Relaxed structures from a DFT study of interstitial K in MgO (Fm-3m)

They can include metastable forms and reference structures, such as a clean host or a free molecule. Learned potentials proposed many of the starting structures, and made any amorphous part.

A periodic cell (KMg39O39, charge +1), relaxed in r2SCAN:
79
Lattice="-6.306 4.204 6.306 -6.306 -6.306 4.204 6.306 4.204 6.306" pbc="T T T"
Mg -1.845 -0.238 1.863
O -2.092 -2.144 2.097
O 0.054 -0.019 2.088
K -3.168 1.039 3.174
Mg -4.2 -4.204 4.2
O -4.214 -2.145 4.214
Mg -2.074 -2.147 4.229
Mg 0.062 -0.026 4.225
O 0.058 2.115 4.203
Mg 2.116 2.085 4.201
Mg -4.479 -0.259 4.447
O -1.893 -0.187 4.372
O -4.409 2.294 4.375
Mg -1.834 2.348 4.428
Mg -6.25 -4.189 6.273
O -4.194 -4.209 6.31
O -6.263 -2.064 6.293
O -2.116 -2.132 6.336
Mg -6.36 0.015 6.35
O -4.21 -0.003 6.338
Mg -2.075 -0.015 6.34
O 0.039 0.01 6.332
O -6.353 2.102 6.344
Mg -4.23 2.133 6.336
O -2.094 2.115 6.327
O 2.117 2.062 6.274
Mg 2.079 4.169 6.26
Mg -4.183 -2.154 6.354
Mg 0.056 2.089 6.354
O 1.908 4.021 8.225
O -8.396 -2.061 8.401
Mg -6.25 -2.055 8.383
O -4.193 -2.106 8.409
Mg -2.105 -2.104 8.405
Mg -8.425 -0.002 8.403
O -6.306 -0.003 8.401
Mg -4.189 -0.003 8.4
O -2.113 -0.002 8.4
Mg -0.004 -0.002 8.401
Mg -6.254 2.052 8.419
O -4.194 2.1 8.392
Mg -2.106 2.098 8.396
O -0.033 2.067 8.414
Mg 2.081 2.053 8.39
Mg -4.192 4.213 8.399
O -2.111 4.208 8.402
Mg -0.056 4.173 8.378
O -10.495 -2.066 10.531
Mg -8.427 -2.053 10.547
O -6.35 -2.11 10.459
O -2.093 -2.121 10.471
O -8.414 0.004 10.505
Mg -6.354 -0.021 10.457
O -4.211 -0.005 10.462
Mg -2.081 0.005 10.462
O 0.03 -0.017 10.475
Mg -0.062 2.037 10.494
O -6.257 2.052 10.508
Mg -4.184 2.141 10.45
O -2.117 2.12 10.47
O -4.192 4.2 10.494
Mg -2.114 4.198 10.492
O -0.057 4.193 10.518
O -2.111 6.293 10.503
Mg -0.058 6.334 10.525
Mg -4.456 0.235 12.364
O -1.916 0.161 12.441
Mg -8.417 -0.002 12.618
O -6.355 0.003 12.59
O -4.213 2.135 12.589
Mg -2.08 2.137 12.576
Mg -6.361 2.155 12.614
Mg -4.197 4.197 12.606
O -2.108 4.193 12.605
Mg -2.121 6.253 12.564
O -6.342 2.136 14.695
Mg -4.227 2.15 14.719
O -4.198 4.202 14.709
Mg -6.251 2.106 16.755

A periodic cell (KMg39O39, charge -1), relaxed in r2SCAN:
79
Lattice="-6.306 4.204 6.306 -6.306 -6.306 4.204 6.306 4.204 6.306" pbc="T T T"
Mg -1.843 -0.245 1.867
O -2.084 -2.162 2.089
O 0.071 -0.025 2.079
K -3.191 1.036 3.185
Mg -4.204 -4.211 4.202
O -4.222 -2.177 4.224
Mg -2.076 -2.144 4.224
Mg 0.061 -0.021 4.219
O 0.076 2.122 4.213
Mg 2.12 2.086 4.204
O -1.881 -0.192 4.364
O -4.414 2.322 4.374
Mg -1.828 2.36 4.427
Mg -4.495 -0.292 4.461
Mg -6.255 -4.196 6.279
O -4.19 -4.213 6.315
O -6.263 -2.068 6.298
O -2.118 -2.131 6.338
Mg -2.085 -0.008 6.327
O 0.033 0.014 6.333
O -6.349 2.099 6.339
Mg -4.223 2.129 6.324
O -2.082 2.124 6.34
O 2.122 2.055 6.272
Mg 2.085 4.172 6.269
Mg -4.185 -2.159 6.359
Mg -6.367 0.013 6.352
O -4.221 -0.013 6.355
Mg 0.061 2.093 6.358
O 1.909 4.001 8.22
Mg -6.247 -2.053 8.389
O -4.189 -2.11 8.413
Mg -2.103 -2.102 8.404
O -8.39 -2.039 8.407
Mg -8.419 0 8.403
O -6.302 -0.003 8.402
Mg -4.184 -0.001 8.4
O -2.107 -0.002 8.4
Mg -0.004 -0.003 8.401
Mg -6.25 2.051 8.414
O -4.189 2.104 8.388
Mg -2.104 2.098 8.396
O -0.036 2.059 8.417
Mg 2.085 2.051 8.394
Mg -4.188 4.212 8.394
O -2.11 4.211 8.402
Mg -0.046 4.175 8.385
O -4.217 0.005 10.447
Mg -4.185 2.145 10.447
O -10.492 -2.059 10.531
Mg -8.422 -2.053 10.546
O -6.347 -2.105 10.463
O -2.084 -2.13 10.459
O -8.418 0.004 10.508
Mg -6.355 -0.018 10.455
Mg -2.089 -0.003 10.473
O 0.026 -0.021 10.473
Mg -0.069 2.027 10.498
O -6.254 2.054 10.503
O -2.121 2.118 10.466
O -4.189 4.204 10.489
Mg -2.116 4.195 10.491
O -0.077 4.182 10.524
O -2.112 6.292 10.501
Mg -0.051 6.331 10.518
O -1.915 0.163 12.448
Mg -4.461 0.258 12.358
Mg -8.416 0 12.618
O -6.369 0.012 12.583
Mg -2.083 2.133 12.58
Mg -6.364 2.161 12.61
O -4.219 2.162 12.578
Mg -4.204 4.203 12.604
O -2.117 4.193 12.602
Mg -2.116 6.253 12.564
O -6.347 2.143 14.693
Mg -4.226 2.156 14.714
O -4.197 4.203 14.709
Mg -6.25 2.102 16.753

A periodic cell (KMg39O39, atomic moments summing to 0.6 μB), relaxed in r2SCAN:
79
Lattice="-6.306 4.204 6.306 -6.306 -6.306 4.204 6.306 4.204 6.306" pbc="T T T"
Mg -1.844 -0.242 1.862
O -2.09 -2.154 2.092
O 0.063 -0.022 2.082
K -3.171 1.039 3.174
Mg -4.203 -4.207 4.2
O -4.218 -2.159 4.218
Mg -2.076 -2.144 4.226
Mg 0.061 -0.024 4.222
O 0.066 2.117 4.21
Mg 2.116 2.087 4.202
O -1.887 -0.19 4.374
O -4.412 2.302 4.376
Mg -1.833 2.352 4.43
Mg -4.482 -0.268 4.451
Mg -6.252 -4.191 6.276
O -4.191 -4.211 6.312
O -6.261 -2.064 6.297
O -2.115 -2.133 6.338
O -4.219 -0.008 6.348
Mg -2.083 -0.012 6.336
O 0.033 0.012 6.333
O -6.351 2.101 6.342
Mg -4.225 2.13 6.331
O -2.087 2.119 6.336
O 2.119 2.058 6.274
Mg 2.082 4.171 6.264
Mg -4.183 -2.155 6.355
Mg -6.366 0.015 6.351
Mg 0.06 2.092 6.358
O 1.906 4.014 8.221
O -8.394 -2.051 8.405
Mg -6.25 -2.055 8.386
O -4.192 -2.107 8.41
Mg -2.105 -2.104 8.404
Mg -8.42 -0.002 8.403
O -6.302 -0.003 8.401
Mg -4.185 -0.002 8.4
O -2.107 -0.002 8.401
Mg 0 -0.003 8.401
Mg -6.254 2.051 8.417
O -4.193 2.102 8.391
Mg -2.106 2.099 8.396
O -0.036 2.064 8.417
Mg 2.082 2.055 8.392
Mg -4.191 4.212 8.397
O -2.112 4.21 8.403
Mg -0.052 4.175 8.382
O -10.494 -2.063 10.531
Mg -8.425 -2.053 10.547
O -6.35 -2.108 10.461
O -2.088 -2.126 10.462
O -8.419 0.004 10.507
Mg -6.357 -0.02 10.456
O -4.216 0 10.453
Mg -2.086 0.002 10.466
O 0.028 -0.019 10.473
Mg -0.063 2.034 10.497
O -6.256 2.053 10.506
Mg -4.185 2.143 10.45
O -2.118 2.12 10.467
O -4.189 4.203 10.492
Mg -2.113 4.197 10.492
O -0.066 4.187 10.522
O -2.112 6.293 10.502
Mg -0.055 6.331 10.522
Mg -4.458 0.242 12.361
O -1.911 0.164 12.438
Mg -8.416 -0.001 12.618
O -6.363 0.008 12.587
O -4.215 2.147 12.584
Mg -2.08 2.133 12.578
Mg -6.361 2.158 12.611
Mg -4.204 4.199 12.605
O -2.116 4.193 12.604
Mg -2.118 6.253 12.563
O -6.344 2.138 14.693
Mg -4.226 2.149 14.716
O -4.195 4.202 14.708
Mg -6.249 2.104 16.752

A periodic cell (KMg39O39, charge +1), relaxed in r2SCAN:
79
Lattice="-6.306 4.204 6.306 -6.306 -6.306 4.204 6.306 4.204 6.306" pbc="T T T"
O -2.042 -2.106 2.114
Mg -2.037 0.01 2.083
O -0.004 -0.028 2.063
Mg 0.014 -0.024 4.148
Mg -2.152 2.073 4.147
Mg 2.1 2.063 4.14
Mg -4.197 -4.201 4.231
Mg -4.19 0.013 4.247
O -2.094 -0.025 4.189
O -4.208 2.05 4.226
O -0.017 2.094 4.16
O -4.174 -2.086 4.251
Mg -2.032 -2.12 4.26
Mg -0.251 2.327 6.077
Mg -6.281 -4.235 6.295
O -4.186 -4.207 6.262
O -6.263 -2.146 6.292
Mg -4.182 -2.135 6.306
O -2.086 -2.136 6.324
Mg -6.204 -0.016 6.296
O -4.18 -0.029 6.308
Mg -2.138 -0.028 6.303
O -0.147 0 6.325
O -6.262 2.095 6.294
Mg -4.205 2.086 6.296
O -2.159 2.113 6.274
O 2.084 2.222 6.319
Mg -6.299 4.137 6.331
O 4.216 4.178 6.293
Mg 1.116 0.964 7.278
Mg -6.285 -2.068 8.346
Mg -4.196 4.178 8.307
Mg -2.151 -2.188 8.404
O -8.406 -2.11 8.388
O -4.206 -2.142 8.387
Mg -8.339 -0.008 8.397
O -6.259 -0.011 8.427
Mg -4.205 -0.035 8.403
O -2.163 -0.033 8.438
O 0.014 2.045 8.374
Mg -6.269 2.076 8.397
O -4.193 2.052 8.368
Mg -2.132 2.085 8.39
O -2.066 4.163 8.351
Mg 0.006 4.19 8.381
O 2.128 4.21 8.418
Mg -0.258 -0.231 8.645
Mg 2.343 2.305 8.646
O -4.218 4.2 10.211
Mg -4.211 2.025 10.443
Mg -2.032 4.184 10.432
O -10.514 -2.106 10.48
Mg -8.451 -2.052 10.481
O -6.328 -2.07 10.475
Mg -4.197 -2.097 10.483
O -4.207 -0.053 10.492
O -8.395 0.007 10.498
Mg -6.296 -0.013 10.509
O -6.277 2.092 10.525
O -2.11 2.093 10.514
Mg 0.011 2.087 10.53
O 0.045 4.16 10.46
O -2.109 6.253 10.51
Mg 0.009 6.26 10.503
Mg -2.159 -0.024 10.563
O -0.032 -0.022 10.552
K -3.951 3.945 12.362
O -6.332 -0.059 12.609
Mg -4.218 -0.099 12.615
Mg -8.401 -0.036 12.598
O -2.074 -0.045 12.609
O -4.221 1.8 12.638
Mg -6.293 2.025 12.622
Mg -2.03 2.03 12.616
O -1.801 4.2 12.627
Mg -2.038 6.272 12.604
O -6.324 2.047 14.726
Mg -4.205 2.038 14.703
O -4.212 4.228 14.852

A periodic cell (KMg39O39, atomic moments summing to 0.6 μB), relaxed in r2SCAN:
79
Lattice="-6.306 4.204 6.306 -6.306 -6.306 4.204 6.306 4.204 6.306" pbc="T T T"
O -2.085 -2.124 2.094
Mg -2.075 -0.028 2.108
O -0.017 -0.034 2.106
Mg -4.237 -4.186 4.21
Mg -2.092 -2.13 4.209
Mg -0.014 -0.065 4.171
O -2.077 -0.037 4.204
O -4.229 2.075 4.174
Mg -2.106 2.068 4.181
O 0.008 2.058 4.162
Mg 2.141 2.085 4.155
O -4.15 -2.107 4.251
Mg -4.118 -0.037 4.281
Mg 0.196 1.879 6.091
O -2.21 1.991 6.209
Mg -6.308 -4.218 6.308
O -4.256 -4.172 6.297
O -6.31 -2.109 6.296
Mg -4.201 -2.121 6.308
O -2.092 -2.115 6.31
O 0.011 -0.063 6.303
Mg -6.309 -0.012 6.299
O -4.212 -0.032 6.325
Mg -2.1 -0.047 6.312
O -6.315 2.093 6.309
Mg -4.241 2.07 6.295
O 2.14 2.066 6.295
Mg -6.315 4.184 6.326
O -4.251 4.183 6.285
O 4.21 4.177 6.316
K -0.951 3.185 7.599
O -8.416 -2.128 8.363
Mg -6.296 -2.123 8.354
O -4.182 -2.137 8.377
Mg -2.106 -2.126 8.411
Mg -4.279 -0.094 8.405
O -2.122 -0.086 8.427
Mg 0.04 -0.092 8.444
Mg -8.389 0.001 8.371
O -6.323 -0.005 8.366
Mg 2.18 2.045 8.438
Mg -6.327 2.071 8.397
O -4.291 2.061 8.421
Mg -4.287 4.218 8.422
O 2.204 4.207 8.419
Mg -2.409 1.801 8.609
O 0.271 1.799 8.612
O -2.38 4.414 8.569
Mg 0.375 4.554 8.71
Mg -8.607 -1.951 10.317
O -6.163 -1.989 10.315
Mg -4.17 -2.117 10.483
O -8.411 0.004 10.493
Mg -6.294 0.003 10.478
O -4.169 0.01 10.508
O -6.32 2.073 10.508
Mg -4.261 2.103 10.55
O -2.113 2.079 10.52
Mg 0.033 2.055 10.541
Mg -2.139 4.218 10.525
O 0.016 4.204 10.55
O -2.092 6.329 10.538
Mg -2.075 -0.07 10.553
O -0.008 -0.068 10.563
O -4.26 4.185 10.555
Mg -0.022 6.365 10.578
Mg -8.442 0.036 12.621
O -2.08 -0.01 12.616
O -6.285 0.073 12.617
Mg -4.108 0.067 12.591
Mg -6.314 2.094 12.613
O -4.191 2.092 12.606
Mg -2.078 2.098 12.599
Mg -4.162 4.152 12.63
O -2.091 4.19 12.597
Mg -2.099 6.294 12.609
O -6.308 2.088 14.723
Mg -4.229 2.072 14.677
O -4.132 4.118 14.715

A periodic cell (KMg80O80, charge +1), relaxed in r2SCAN:
161
Lattice="-4.204 8.408 8.408 -8.408 8.408 -4.204 -4.204 -8.408 8.408" pbc="T T T"
Mg -8.405 6.305 -2.167
O -6.309 6.293 -2.095
O -8.412 8.41 -2.112
K -8.161 3.956 -0.251
O -4.167 2.072 0.002
Mg -2.096 2.092 -0.007
O -6.014 4.231 0.03
Mg -4.106 4.209 0.008
Mg -6.237 6.307 0.001
O -8.431 6.463 0.025
Mg -8.397 8.46 -0.006
Mg -9.391 5.191 0.979
Mg -2.098 0.056 2.042
O -4.205 -0.002 2.101
Mg -8.411 2.032 2.103
O -10.532 2.054 2.124
O -6.316 2.107 2.092
Mg -4.195 2.11 2.096
O -2.094 2.109 2.094
Mg -6.245 4.206 2.104
O -4.161 4.204 2.138
O -10.49 6.285 2.075
O -6.257 6.333 2.124
Mg -10.511 8.442 2.099
O -8.391 8.476 2.136
O -10.507 10.511 2.091
Mg -8.4 10.535 2.106
Mg -10.493 12.609 2.089
Mg -10.759 3.979 2.348
O -8.433 4.237 2.253
Mg -8.181 6.559 2.35
Mg -2.355 -1.849 3.978
Mg -6.329 -2.1 4.196
O -4.27 -2.07 4.18
O -10.512 -0.022 4.214
Mg -8.411 -0.02 4.211
O -6.322 0.007 4.198
Mg -4.272 0.062 4.195
O -2.135 0.066 4.185
O -8.421 2.089 4.206
Mg -6.323 2.109 4.198
O -4.217 2.11 4.195
Mg -2.105 2.124 4.198
Mg -8.407 4.195 4.25
O -6.303 4.209 4.204
Mg -4.193 4.2 4.207
O -12.598 6.29 4.182
Mg -10.512 6.306 4.232
O -4.195 6.299 4.207
O -10.501 8.402 4.195
O -6.303 8.406 4.202
Mg -10.512 10.518 4.188
O -8.407 10.519 4.215
O -10.475 12.607 4.164
Mg -10.508 2.034 4.262
O -10.546 4.183 4.264
O -8.396 6.342 4.265
Mg -6.248 6.301 4.257
Mg -8.408 8.472 4.266
O -12.637 12.637 6.008
Mg -12.62 10.44 6.232
Mg -10.441 12.623 6.237
Mg -6.314 -4.206 6.296
O -4.265 -4.224 6.332
Mg -8.391 -2.105 6.309
O -6.3 -2.1 6.301
Mg -4.234 -2.104 6.297
Mg -10.507 -0.016 6.318
O -8.408 -0.008 6.305
Mg -6.313 0 6.302
O -4.194 -0.016 6.287
Mg -12.609 2.099 6.309
O -10.511 2.086 6.319
Mg -8.406 2.087 6.309
O -6.308 2.095 6.29
Mg -4.207 2.095 6.289
O -12.617 4.196 6.317
Mg -10.516 4.193 6.325
O -8.417 4.197 6.297
Mg -6.312 4.196 6.294
O -4.199 4.199 6.28
Mg -12.61 6.294 6.298
O -10.511 6.296 6.302
Mg -8.409 6.308 6.321
O -6.303 6.307 6.302
Mg -4.191 6.308 6.298
O -12.603 8.367 6.27
Mg -10.514 8.396 6.314
O -8.411 8.419 6.315
Mg -6.308 8.403 6.307
O -10.527 10.527 6.322
Mg -8.398 10.52 6.318
Mg -4.201 4.202 8.303
O -4.202 -6.314 8.404
O -6.294 -4.207 8.415
O -8.358 -2.068 8.409
Mg -6.294 -2.088 8.406
O -10.495 0.003 8.417
Mg -8.385 0.006 8.404
O -6.292 0.004 8.399
Mg -4.202 -0.016 8.387
O -12.605 2.105 8.408
Mg -10.495 2.103 8.408
O -8.398 2.097 8.404
Mg -6.299 2.099 8.384
O -4.196 2.066 8.361
O -14.703 4.199 8.414
Mg -12.606 4.198 8.409
O -10.505 4.197 8.401
Mg -8.408 4.193 8.387
O -6.334 4.199 8.355
O -12.607 6.278 8.402
Mg -10.508 6.29 8.395
O -8.405 6.299 8.391
Mg -6.299 6.3 8.376
O -4.199 6.332 8.361
Mg -12.613 8.305 8.41
O -10.48 8.366 8.407
Mg -8.397 8.396 8.402
O -6.301 8.405 8.393
Mg -4.201 8.398 8.395
O -12.638 10.215 8.436
Mg -14.711 10.442 8.405
Mg -10.445 10.44 8.42
Mg -4.26 -4.211 8.467
Mg -6.303 4.202 10.439
Mg -8.465 6.3 10.446
Mg -6.301 -4.206 10.531
Mg -8.372 -2.102 10.511
O -6.29 -2.111 10.507
O -8.385 0.008 10.509
Mg -6.293 -0.016 10.506
Mg -10.444 0.059 10.507
O -10.494 2.112 10.511
Mg -8.388 2.109 10.504
O -6.289 2.106 10.511
O -12.597 4.2 10.501
Mg -10.507 4.198 10.495
O -8.405 4.208 10.491
O -14.71 6.291 10.504
Mg -12.613 6.287 10.516
O -10.519 6.295 10.498
O -6.326 6.328 10.462
Mg -14.711 8.37 10.508
O -12.615 8.357 10.543
Mg -10.523 8.393 10.503
Mg -6.308 -2.12 12.611
O -6.331 -0.05 12.609
Mg -8.399 -0.012 12.607
Mg -10.507 2.101 12.61
O -8.407 2.09 12.611
Mg -12.594 4.202 12.597
O -10.504 4.199 12.599
Mg -8.454 4.194 12.595
O -6.457 4.229 12.635
Mg -14.709 6.295 12.598
O -12.61 6.294 12.618
O -8.412 -0.01 14.705
Mg -8.461 2.04 14.704
O -10.513 2.093 14.71
O -12.574 4.202 14.688

A periodic cell (KMg39O39, charge +1), relaxed in HSE06:
79
Lattice="-6.306 4.204 6.306 -6.306 -6.306 4.204 6.306 4.204 6.306" pbc="T T T"
O -2.042 -2.106 2.114
Mg -2.037 0.01 2.083
O -0.004 -0.028 2.063
Mg 0.014 -0.024 4.148
Mg -2.152 2.073 4.147
Mg 2.1 2.063 4.14
Mg -4.197 -4.201 4.231
Mg -4.19 0.013 4.247
O -2.094 -0.025 4.189
O -4.208 2.05 4.226
O -0.017 2.094 4.16
O -4.174 -2.086 4.251
Mg -2.032 -2.12 4.26
Mg -0.251 2.327 6.077
Mg -6.281 -4.235 6.295
O -4.186 -4.207 6.262
O -6.263 -2.146 6.292
Mg -4.182 -2.135 6.306
O -2.086 -2.136 6.324
Mg -6.204 -0.016 6.296
O -4.18 -0.029 6.308
Mg -2.138 -0.028 6.303
O -0.147 0 6.325
O -6.262 2.095 6.294
Mg -4.205 2.086 6.296
O -2.159 2.113 6.274
O 2.084 2.222 6.319
Mg -6.299 4.137 6.331
O 4.216 4.178 6.293
Mg 1.116 0.964 7.278
Mg -6.285 -2.068 8.346
Mg -4.196 4.178 8.307
Mg -2.151 -2.188 8.404
O -8.406 -2.11 8.388
O -4.206 -2.142 8.387
Mg -8.339 -0.008 8.397
O -6.259 -0.011 8.427
Mg -4.205 -0.035 8.403
O -2.163 -0.033 8.438
O 0.014 2.045 8.374
Mg -6.269 2.076 8.397
O -4.193 2.052 8.368
Mg -2.132 2.085 8.39
O -2.066 4.163 8.351
Mg 0.006 4.19 8.381
O 2.128 4.21 8.418
Mg -0.258 -0.231 8.645
Mg 2.343 2.305 8.646
O -4.218 4.2 10.211
Mg -4.211 2.025 10.443
Mg -2.032 4.184 10.432
O -10.514 -2.106 10.48
Mg -8.451 -2.052 10.481
O -6.328 -2.07 10.475
Mg -4.197 -2.097 10.483
O -4.207 -0.053 10.492
O -8.395 0.007 10.498
Mg -6.296 -0.013 10.509
O -6.277 2.092 10.525
O -2.11 2.093 10.514
Mg 0.011 2.087 10.53
O 0.045 4.16 10.46
O -2.109 6.253 10.51
Mg 0.009 6.26 10.503
Mg -2.159 -0.024 10.563
O -0.032 -0.022 10.552
K -3.951 3.945 12.362
O -6.332 -0.059 12.609
Mg -4.218 -0.099 12.615
Mg -8.401 -0.036 12.598
O -2.074 -0.045 12.609
O -4.221 1.8 12.638
Mg -6.293 2.025 12.622
Mg -2.03 2.03 12.616
O -1.801 4.2 12.627
Mg -2.038 6.272 12.604
O -6.324 2.047 14.726
Mg -4.205 2.038 14.703
O -4.212 4.228 14.852

A periodic cell (KMg39O39, net moment 1 μB), relaxed in HSE06:
79
Lattice="-6.306 4.204 6.306 -6.306 -6.306 4.204 6.306 4.204 6.306" pbc="T T T"
Mg -1.834 -0.252 1.853
O -2.085 -2.155 2.089
O 0.065 -0.024 2.08
K -3.174 1.038 3.174
Mg -4.204 -4.208 4.2
O -4.221 -2.162 4.222
Mg -2.078 -2.139 4.225
Mg 0.055 -0.022 4.221
O 0.069 2.121 4.212
Mg 2.118 2.086 4.203
O -1.895 -0.184 4.369
O -4.405 2.299 4.37
Mg -1.823 2.362 4.439
Mg -4.493 -0.28 4.462
Mg -6.258 -4.193 6.277
O -4.195 -4.211 6.314
O -6.263 -2.065 6.297
O -2.118 -2.131 6.338
O -4.219 -0.011 6.349
Mg -2.082 -0.01 6.332
O 0.034 0.013 6.334
O -6.351 2.099 6.342
Mg -4.224 2.129 6.326
O -2.084 2.122 6.338
O 2.12 2.059 6.274
Mg 2.084 4.172 6.27
Mg -4.185 -2.159 6.361
Mg -6.367 0.013 6.354
Mg 0.062 2.092 6.36
O 1.912 4.017 8.227
Mg -6.245 -2.051 8.387
O -4.189 -2.108 8.415
Mg -2.102 -2.104 8.404
O -8.389 -2.049 8.407
Mg -8.423 -0.001 8.403
O -6.305 -0.002 8.402
Mg -4.186 -0.002 8.401
O -2.11 -0.002 8.4
Mg -0.003 -0.003 8.401
Mg -6.248 2.049 8.416
O -4.189 2.103 8.387
Mg -2.103 2.098 8.397
O -0.033 2.063 8.416
Mg 2.086 2.057 8.394
Mg -4.189 4.213 8.395
O -2.108 4.212 8.403
Mg -0.046 4.176 8.383
Mg -4.186 2.146 10.445
O -10.492 -2.063 10.53
O -6.349 -2.107 10.461
O -2.085 -2.129 10.461
O -8.419 0.008 10.507
Mg -6.36 -0.019 10.453
O -4.218 0.003 10.453
Mg -2.087 -0.001 10.47
O 0.027 -0.02 10.473
Mg -0.068 2.03 10.496
O -6.257 2.054 10.505
O -2.12 2.119 10.467
O -4.193 4.203 10.49
Mg -2.116 4.195 10.491
O -0.068 4.184 10.524
O -2.109 6.29 10.501
Mg -0.05 6.33 10.521
Mg -8.424 -2.048 10.55
O -1.919 0.158 12.444
Mg -4.47 0.254 12.351
Mg -8.419 0.001 12.618
O -6.366 0.011 12.585
O -4.219 2.149 12.58
Mg -2.083 2.128 12.579
Mg -6.366 2.162 12.612
Mg -4.202 4.2 12.604
O -2.115 4.189 12.604
Mg -2.118 6.248 12.56
O -6.342 2.138 14.693
Mg -4.223 2.146 14.714
O -4.197 4.202 14.709
Mg -6.246 2.104 16.749

A periodic cell (KMg39O39, charge -1), relaxed in HSE06:
79
Lattice="-6.306 4.204 6.306 -6.306 -6.306 4.204 6.306 4.204 6.306" pbc="T T T"
Mg -1.836 -0.252 1.861
O -2.08 -2.165 2.085
O 0.073 -0.027 2.074
K -3.197 1.034 3.186
Mg -4.206 -4.213 4.202
O -4.226 -2.183 4.228
Mg -2.079 -2.14 4.221
Mg 0.057 -0.018 4.216
O 0.079 2.125 4.216
Mg 2.121 2.086 4.205
O -1.886 -0.189 4.359
O -4.409 2.324 4.37
Mg -1.82 2.368 4.431
Mg -4.505 -0.305 4.472
Mg -6.261 -4.197 6.282
O -4.193 -4.214 6.316
O -6.264 -2.068 6.299
O -2.118 -2.131 6.338
Mg -2.086 -0.006 6.323
O 0.033 0.016 6.333
O -6.349 2.098 6.339
Mg -4.221 2.128 6.318
O -2.079 2.127 6.34
O 2.121 2.054 6.272
Mg 2.088 4.174 6.274
Mg -4.185 -2.165 6.364
Mg -6.369 0.013 6.355
O -4.223 -0.018 6.358
Mg 0.062 2.094 6.36
O 1.914 4.001 8.223
O -4.186 -2.11 8.417
Mg -2.1 -2.102 8.403
O -8.384 -2.036 8.412
Mg -6.242 -2.049 8.39
Mg -8.422 0 8.403
O -6.304 -0.001 8.402
Mg -4.184 -0.001 8.401
O -2.109 -0.002 8.4
Mg -0.006 -0.002 8.401
Mg -6.247 2.05 8.413
O -4.187 2.105 8.384
Mg -2.102 2.098 8.396
O -0.035 2.059 8.417
Mg 2.088 2.053 8.396
Mg -4.187 4.213 8.393
O -2.108 4.213 8.404
Mg -0.041 4.178 8.386
O -4.22 0.009 10.445
Mg -4.186 2.149 10.442
O -10.492 -2.058 10.532
O -6.346 -2.104 10.463
O -2.08 -2.134 10.457
Mg -8.421 -2.048 10.55
O -8.419 0.008 10.508
Mg -6.359 -0.017 10.454
Mg -2.093 -0.006 10.477
O 0.024 -0.024 10.474
Mg -0.073 2.022 10.497
O -6.255 2.055 10.502
O -2.122 2.117 10.467
O -4.19 4.205 10.487
Mg -2.116 4.194 10.491
O -0.079 4.177 10.527
O -2.109 6.29 10.5
Mg -0.046 6.329 10.517
Mg -4.469 0.269 12.349
O -1.921 0.157 12.454
Mg -8.418 0.001 12.617
O -6.371 0.017 12.582
Mg -2.085 2.127 12.583
Mg -6.368 2.166 12.609
O -4.222 2.166 12.574
Mg -4.203 4.204 12.603
O -2.117 4.189 12.603
Mg -2.116 6.25 12.56
O -6.344 2.144 14.691
Mg -4.221 2.155 14.712
O -4.198 4.203 14.708
Mg -6.247 2.101 16.748

A periodic cell (KMg39O39, charge +1), relaxed in DD-RSH-CAM:
79
Lattice="-6.306 4.204 6.306 -6.306 -6.306 4.204 6.306 4.204 6.306" pbc="T T T"
O -2.041 -2.104 2.116
Mg -2.034 0.013 2.082
O -0.007 -0.028 2.061
Mg 0.015 -0.022 4.143
Mg -2.155 2.071 4.143
Mg 2.098 2.062 4.133
Mg -4.198 -4.2 4.223
O -4.171 -2.082 4.248
O -2.089 -0.025 4.189
O -4.207 2.048 4.23
O -0.02 2.098 4.159
Mg -2.028 -2.121 4.262
Mg -4.189 0.016 4.251
Mg -0.258 2.333 6.068
Mg -6.281 -4.234 6.29
O -4.185 -4.203 6.257
O -6.263 -2.148 6.29
Mg -4.181 -2.135 6.3
O -2.084 -2.139 6.321
Mg -6.208 -0.014 6.297
O -4.179 -0.03 6.307
Mg -2.129 -0.029 6.302
O -0.143 0.01 6.335
O -6.26 2.098 6.294
Mg -4.202 2.085 6.298
O -2.156 2.117 6.269
O 2.074 2.22 6.329
Mg -6.297 4.133 6.334
O 4.218 4.173 6.293
Mg 1.104 0.978 7.294
Mg -6.282 -2.065 8.342
Mg -4.198 4.18 8.311
Mg -2.154 -2.192 8.403
O -8.408 -2.108 8.386
O -4.205 -2.145 8.383
Mg -8.334 -0.006 8.396
O -6.256 -0.012 8.429
Mg -4.201 -0.037 8.402
O -2.16 -0.036 8.442
O -4.19 2.049 8.369
O 0.01 2.049 8.378
Mg -6.267 2.074 8.395
Mg -2.131 2.086 8.389
O -2.065 4.165 8.353
Mg 0.005 4.191 8.381
O 2.131 4.211 8.424
Mg -0.265 -0.237 8.65
Mg 2.352 2.314 8.653
O -4.221 4.205 10.204
Mg -4.213 2.02 10.438
Mg -2.028 4.184 10.428
O -10.512 -2.107 10.481
O -6.332 -2.075 10.471
Mg -4.196 -2.105 10.483
Mg -8.453 -2.05 10.483
O -4.206 -0.057 10.49
O -8.393 0.004 10.496
Mg -6.295 -0.021 10.508
O -0.038 -0.024 10.548
O -6.276 2.09 10.524
O -2.114 2.095 10.517
Mg 0.01 2.088 10.53
O 0.044 4.161 10.459
O -2.11 6.252 10.51
Mg 0.01 6.26 10.504
Mg -2.163 -0.028 10.565
K -3.954 3.948 12.367
O -6.334 -0.063 12.609
Mg -4.219 -0.098 12.615
Mg -8.4 -0.037 12.594
O -2.071 -0.045 12.608
O -4.226 1.791 12.642
Mg -6.292 2.018 12.623
Mg -2.026 2.027 12.617
O -1.795 4.205 12.631
Mg -2.034 6.271 12.604
O -6.327 2.048 14.729
Mg -4.206 2.032 14.703
O -4.223 4.239 14.851
